Relaxed structures: V3Cu

Films of V3Cu were cut with (010) or (100) faces. Each has the bulk's composition, and bare surfaces. Indices refer to the conventional cell of the ordered crystal (Cmmm). On the cubic axes of the simpler crystal in which V and Cu aren't told apart, (010) is of the type {110} and (100) is of the type {100}. The in-plane lattice was held at the bulk's, and all atoms relaxed.

V3Cu (Cmmm), relaxed in r2SCAN+D3(BJ):
{"group": "Cmmm", "cell": {"a": 3.063, "b": 3.87, "c": 8.431}, "sites": [["Cu", "2d", 0, 0, 0.5], ["V", "2a", 0, 0, 0], ["V", "4l", 0, 0.5, 0.2524]]}

The (010) surface of V3Cu (Cmmm), 9.7 Å film, relaxed in r2SCAN:
20
Lattice="8.4894 0 0 0 3.0832 0 0 0 20.7692" pbc="T T F"
V 2.023 0 6.516
V 6.466 0 6.516
V 0 1.542 6.461
Cu 4.245 1.542 6.597
V 0 0 8.421
V 2.115 1.542 8.371
V 6.374 1.542 8.371
Cu 4.245 0 8.473
V 2.138 0 10.385
V 6.351 0 10.385
V 0 1.542 10.385
Cu 4.245 1.542 10.385
V 0 0 12.348
Cu 4.245 0 12.296
V 2.115 1.542 12.399
V 6.374 1.542 12.399
Cu 4.245 1.542 14.172
V 2.023 0 14.253
V 6.466 0 14.253
V 0 1.542 14.308

The (010) surface of V3Cu (Cmmm), 9.7 Å film, relaxed in PBEsol:
20
Lattice="8.4264 0 0 0 3.0539 0 0 0 20.7692" pbc="T T F"
V 2.01 0 6.532
V 6.417 0 6.532
V 0 1.527 6.473
Cu 4.213 1.527 6.593
V 0 0 8.427
V 2.099 1.527 8.38
V 6.327 1.527 8.38
Cu 4.213 0 8.477
V 2.118 0 10.385
V 6.309 0 10.385
V 0 1.527 10.385
Cu 4.213 1.527 10.385
V 0 0 12.342
Cu 4.213 0 12.292
V 2.099 1.527 12.389
V 6.327 1.527 12.389
V 2.01 0 14.237
V 6.417 0 14.237
Cu 4.213 1.527 14.176
V 0 1.527 14.297

The (010) surface of V3Cu (Cmmm), 9.7 Å film, relaxed in r2SCAN+D3(BJ):
20
Lattice="8.4308 0 0 0 3.0626 0 0 0 20.7692" pbc="T T F"
V 2.015 0 6.516
V 6.416 0 6.516
V 0 1.531 6.462
Cu 4.215 1.531 6.601
V 0 0 8.426
V 2.104 1.531 8.378
V 6.327 1.531 8.378
Cu 4.215 0 8.482
V 2.124 0 10.385
V 6.307 0 10.385
V 0 1.531 10.385
Cu 4.215 1.531 10.385
V 0 0 12.343
Cu 4.215 0 12.287
V 2.104 1.531 12.391
V 6.327 1.531 12.391
Cu 4.215 1.531 14.169
V 2.015 0 14.253
V 6.416 0 14.253
V 0 1.531 14.307

The (100) surface of V3Cu (Cmmm), 9.2 Å film, relaxed in r2SCAN:
24
Lattice="8.4894 0 0 0 3.9001 0 0 0 20.6278" pbc="T T F"
Cu 4.245 1.95 6.51
V 2.088 0 6.588
V 6.402 0 6.588
V 0 1.95 6.607
V 0 0 8.034
Cu 4.245 0 7.961
V 2.163 1.95 7.998
V 6.326 1.95 7.998
V 2.155 0 9.501
V 6.335 0 9.501
V 0 1.95 9.531
Cu 4.245 1.95 9.559
V 0 0 11.096
Cu 4.245 0 11.069
V 2.155 1.95 11.127
V 6.335 1.95 11.127
V 2.163 0 12.63
V 6.326 0 12.63
V 0 1.95 12.594
Cu 4.245 1.95 12.667
V 0 0 14.02
V 2.088 1.95 14.039
V 6.402 1.95 14.039
Cu 4.245 0 14.118

The (100) surface of V3Cu (Cmmm), 9.2 Å film, relaxed in PBEsol:
24
Lattice="8.4264 0 0 0 3.8869 0 0 0 20.6278" pbc="T T F"
Cu 4.213 1.943 6.522
V 2.052 0 6.627
V 6.374 0 6.627
V 0 1.943 6.639
Cu 4.213 0 7.971
V 2.149 1.943 8.02
V 6.277 1.943 8.02
V 0 0 8.063
V 2.139 0 9.504
V 6.287 0 9.504
V 0 1.943 9.542
Cu 4.213 1.943 9.564
V 0 0 11.086
Cu 4.213 0 11.063
V 2.139 1.943 11.124
V 6.287 1.943 11.124
V 2.149 0 12.608
V 6.277 0 12.608
V 0 1.943 12.564
Cu 4.213 1.943 12.657
V 0 0 13.989
V 2.052 1.943 14.001
V 6.374 1.943 14.001
Cu 4.213 0 14.106

The (100) surface of V3Cu (Cmmm), 9.2 Å film, relaxed in r2SCAN+D3(BJ):
24
Lattice="8.4308 0 0 0 3.87 0 0 0 20.6278" pbc="T T F"
Cu 4.215 1.935 6.492
V 2.071 0 6.577
V 6.36 0 6.577
V 0 1.935 6.598
V 0 0 8.039
Cu 4.215 0 7.961
V 2.158 1.935 7.997
V 6.272 1.935 7.997
V 2.145 0 9.503
V 6.286 0 9.503
V 0 1.935 9.533
Cu 4.215 1.935 9.561
V 0 0 11.094
Cu 4.215 0 11.067
V 2.145 1.935 11.125
V 6.286 1.935 11.125
V 2.158 0 12.631
V 6.272 0 12.631
V 0 1.935 12.589
Cu 4.215 1.935 12.667
V 0 0 14.029
Cu 4.215 0 14.136
V 2.071 1.935 14.051
V 6.36 1.935 14.051
